Relaxed structures: Nb3Al5

Biaxial strain was applied to Nb3Al5 in the (001) plane. Positive strain is tensile. The atoms and the rest of the lattice relaxed, so that the only stress is the imposed one.

Nb3Al5 (Pmmm), -1.5% biaxial strain in the (001) plane, relaxed in PBEsol (VASP):
{"group": "Pmmm", "cell": {"a": 3.779, "b": 3.962, "c": 8.421}, "sites": [["Al", "1a", 0, 0, 0], ["Al", "1c", 0, 0, 0.5], ["Al", "1h", 0.5, 0.5, 0.5], ["Al", "2s", 0.5, 0, 0.2409], ["Nb", "1f", 0.5, 0.5, 0], ["Nb", "2r", 0, 0.5, 0.2724]]}

Nb3Al5 (Pmmm), -0.75% biaxial strain in the (001) plane, relaxed in PBEsol (VASP):
{"group": "Pmmm", "cell": {"a": 3.807, "b": 3.992, "c": 8.368}, "sites": [["Al", "1a", 0, 0, 0], ["Al", "1c", 0, 0, 0.5], ["Al", "1h", 0.5, 0.5, 0.5], ["Al", "2s", 0.5, 0, 0.2411], ["Nb", "1f", 0.5, 0.5, 0], ["Nb", "2r", 0, 0.5, 0.2719]]}

Nb3Al5 (Pmmm), +0.75% biaxial strain in the (001) plane, relaxed in PBEsol (VASP):
{"group": "Pmmm", "cell": {"a": 3.865, "b": 4.052, "c": 8.251}, "sites": [["Al", "1a", 0, 0, 0], ["Al", "1c", 0, 0, 0.5], ["Al", "1h", 0.5, 0.5, 0.5], ["Al", "2s", 0.5, 0, 0.2416], ["Nb", "1f", 0.5, 0.5, 0], ["Nb", "2r", 0, 0.5, 0.2706]]}

Nb3Al5 (Pmmm), +1.5% biaxial strain in the (001) plane, relaxed in PBEsol (VASP):
{"group": "Pmmm", "cell": {"a": 3.894, "b": 4.082, "c": 8.183}, "sites": [["Al", "1a", 0, 0, 0], ["Al", "1c", 0, 0, 0.5], ["Al", "1h", 0.5, 0.5, 0.5], ["Al", "2s", 0.5, 0, 0.2418], ["Nb", "1f", 0.5, 0.5, 0], ["Nb", "2r", 0, 0.5, 0.2696]]}

Nb3Al5 (Pmmm), +1.5% biaxial strain in the (001) plane, other dimensions held, relaxed in PBEsol (VASP):
{"group": "Pmmm", "cell": {"a": 3.894, "b": 4.082, "c": 8.313}, "sites": [["Al", "1a", 0, 0, 0], ["Al", "1c", 0, 0, 0.5], ["Al", "1h", 0.5, 0.5, 0.5], ["Al", "2s", 0.5, 0, 0.2407], ["Nb", "1f", 0.5, 0.5, 0], ["Nb", "2r", 0, 0.5, 0.2708]]}
